TbSCl (P4/nmm)

TbSCl was modelled from TbSF (P4/nmm) by replacing F by Cl.

We optimised the atoms and lattice with plane-wave PBEsol in VASP, keeping the symmetry. For comparison we relaxed it with the machine-learned potential SevenNet-0 and r2SCAN (our DFT code).

Computing times, on virtual CPUs of a shared AMD EPYC server
Method | k-points | One run
PBEsol (VASP) | 6×6×3 | not given
r2SCAN (our DFT code) | 6×6×3 | 53 s on 1 CPU
HSE06 (our DFT code) | 6×6×3 | 4.1 min on 4 CPUs
SevenNet-0 | n/a | under 1 s on 1 CPU
One run is the wall time to compute the 6-atom cell from scratch, at fixed geometry with those k-points, plus any analysis of its bands, orbitals and charges, which differs between methods.

The formation energy's elemental references include the S8 molecule. PBEsol: Without U the 4f levels lie too near the Fermi level. r2SCAN: Without U the 4f levels lie too near the Fermi level. The spins were started parallel, and another order may lie lower.

The crystal is tetragonal (P4/nmm). Its primitive cell in fractional coordinates:
a, b, c = 4.095, 4.095, 7.285 Å; α, β, γ = 90°, 90°, 90°
Cl 0 0 0
Cl 0.5 0.5 0
S 0.5 0 0.6388
S 0 0.5 0.3612
Tb 0.5 0 0.2672
Tb 0 0.5 0.7328

Formation energy (eV/atom): PBEsol gives −2.061, SevenNet-0 gives −2.087, r2SCAN gives −2.289
Spin moment per atom (μB): PBEsol gives 2.00, r2SCAN gives 2.00
Volume per atom (Å³): PBEsol gives 20.36, SevenNet-0 gives 21.10, r2SCAN gives 21.21
Bulk modulus (GPa): SevenNet-0 gives 78

It has no band gap in PBEsol. It has none in HSE06 either. PBEsol in our DFT code has no result, as its electronic state failed the program's own checks. The hybrid HSE06 in the program VASP has no result, as it failed a test of convergence.

At 0 K, SevenNet-0 finds no imaginary vibration in a supercell of 24 atoms.